Relaxed structures: SrFeO3

The amount of Zr in SrFeO3 was varied, by putting it in place of one Sr atom in cells of 40 and 20 atoms. In each cell the atoms and the lattice relaxed.

Zr substituting for Sr in SrFeO3 (Pm-3m), 12.5% Zr, spin-polarized, relaxed in r2SCAN (doubtful: the result may have an error that comes from the set-up or the analysis):
40
Lattice="7.6273 0 -0.0145 0 7.644 0 -0.0145 0 7.7465" pbc="T T T"
O 6.127 1.494 -0.004
Sr 3.706 3.82 0.023
O 6.127 6.146 -0.004
Sr 7.588 3.82 0.078
O 1.446 7.642 1.522
O 5.561 3.82 1.695
O 3.783 1.756 1.777
O 3.783 5.883 1.777
Fe 1.855 1.907 1.904
Fe 5.738 1.887 1.93
Fe 1.855 5.733 1.904
Fe 5.738 5.753 1.93
O 2.013 3.82 1.985
O 7.606 2.096 2.11
O 7.606 5.544 2.11
O 5.783 7.642 2.154
Sr 3.779 3.82 3.845
Sr 0.019 7.642 3.779
Sr 3.871 7.642 3.829
O 2.011 1.748 3.857
O 5.623 2.076 3.9
Sr 7.579 3.82 3.904
O 5.623 5.564 3.9
O 2.011 5.892 3.857
O 5.586 7.642 5.631
O 1.768 3.82 5.694
O 0.015 1.585 5.778
Fe 1.928 1.921 5.781
Fe 5.723 1.892 5.799
Fe 1.928 5.719 5.781
Fe 5.723 5.748 5.799
O 0.015 6.055 5.778
O 3.824 2.016 5.967
O 5.876 3.82 6.017
O 3.824 5.624 5.967
O 1.94 7.642 6.063
Zr 0.173 7.642 7.402
O 1.656 1.947 7.718
O 1.656 5.692 7.718
Sr 3.904 7.642 7.718

Zr substituting for Sr in SrFeO3 (Pm-3m), 12.5% Zr, spin-polarized, relaxed in PBEsol (doubtful: the result may have an error that comes from the set-up or the analysis):
40
Lattice="7.5123 0 -0.0132 0 7.5349 0 -0.0132 0 7.6168" pbc="T T T"
O 5.986 1.527 0.001
Sr 3.682 3.765 0.019
O 5.986 6.003 0.001
Sr 7.485 3.765 0.067
O 1.489 7.533 1.574
O 5.497 3.765 1.704
O 3.728 1.751 1.762
O 3.728 5.779 1.762
Fe 1.831 1.885 1.888
Fe 5.649 1.861 1.906
O 1.976 3.765 1.912
Fe 1.831 5.646 1.888
Fe 5.649 5.67 1.906
O 7.496 2.047 2.057
O 7.496 5.484 2.057
O 5.699 7.533 2.081
Sr 0.016 7.533 3.724
O 1.97 1.778 3.792
O 5.542 2.023 3.82
Sr 3.731 3.765 3.769
Sr 7.469 3.765 3.839
O 5.542 5.507 3.82
O 1.97 5.753 3.792
Sr 3.802 7.533 3.773
O 5.532 7.533 5.568
O 0.014 1.589 5.689
Fe 1.901 1.904 5.676
Fe 5.632 1.868 5.706
O 1.75 3.765 5.653
Fe 1.901 5.627 5.676
Fe 5.632 5.662 5.706
O 0.014 5.941 5.689
O 3.761 1.976 5.846
O 3.761 5.555 5.846
O 5.769 3.765 5.885
O 1.904 7.533 5.893
Zr 0.201 7.533 7.283
O 1.622 1.839 7.589
O 1.622 5.691 7.589
Sr 3.827 7.533 7.596

Zr substituting for Sr in SrFeO3 (Pm-3m), 25% Zr, spin-polarized, relaxed in r2SCAN (doubtful: the result may have an error that comes from the set-up or the analysis):
{"group": "I4mm", "cell": {"a": 7.577, "c": 7.986}, "sites": [["Fe", "8c", 0.242, 0.242, 0.7584], ["O", "8c", 0.1917, 0.1917, 0.9951], ["O", "8d", 0, 0.2366, 0.2773], ["O", "8d", 0, 0.2608, 0.7044], ["Sr", "2a", 0, 0, 0.5125], ["Sr", "4b", 0, 0.5, 0.4899], ["Zr", "2a", 0, 0, 0.0891]]}

Zr substituting for Sr in SrFeO3 (Pm-3m), 25% Zr, spin-polarized, relaxed in PBEsol (doubtful):
{"group": "I4mm", "cell": {"a": 7.467, "c": 7.731}, "sites": [["Fe", "8c", 0.2438, 0.2438, 0.7492], ["O", "8c", 0.2, 0.2, 0.9992], ["O", "8d", 0, 0.2346, 0.2741], ["O", "8d", 0, 0.2601, 0.7142], ["Sr", "2a", 0, 0, 0.5144], ["Sr", "4b", 0, 0.5, 0.4861], ["Zr", "2a", 0, 0, 0.0885]]}
